Relaxed structures: Ni2Cu3

Films of Ni2Cu3 with (001) faces were cut to different thicknesses. Each has the bulk's composition, and bare surfaces. Indices refer to the conventional cell of the ordered crystal (C2/m). On the cubic axes of the simpler crystal in which Ni and Cu aren't told apart, (001) is of the type {210}. The in-plane lattice was held at the bulk's, and all atoms relaxed.

The (001) surface of Ni2Cu3 (C2/m), 4.0 Å film, relaxed in PBE (Quantum ESPRESSO):
5
Lattice="3.5824 0 0 -1.7912 3.9726 0 0 0 16.2406" pbc="T T F"
Ni 1.791 2.767 6.67
Cu 1.791 0.376 7.263
Cu 0 1.977 8.12
Cu 1.791 3.577 8.978
Ni 1.791 1.186 9.571

The (001) surface of Ni2Cu3 (C2/m), 12.0 Å film, relaxed in PBE (Quantum ESPRESSO):
15
Lattice="3.5824 0 0 -1.7912 3.9726 0 0 0 24.2616" pbc="T T F"
Ni 1.791 2.802 6.643
Cu 1.791 0.406 7.26
Cu 0 1.964 8.081
Cu 1.791 3.576 8.929
Ni 1.791 1.191 9.736
Ni 0 2.764 10.505
Cu 0 0.382 11.319
Cu 1.791 1.957 12.131
Cu 0 3.532 12.943
Ni 0 1.15 13.757
Ni 1.791 2.723 14.525
Cu 1.791 0.338 15.333
Cu 0 1.95 16.181
Cu 1.791 3.508 17.002
Ni 1.791 1.112 17.619
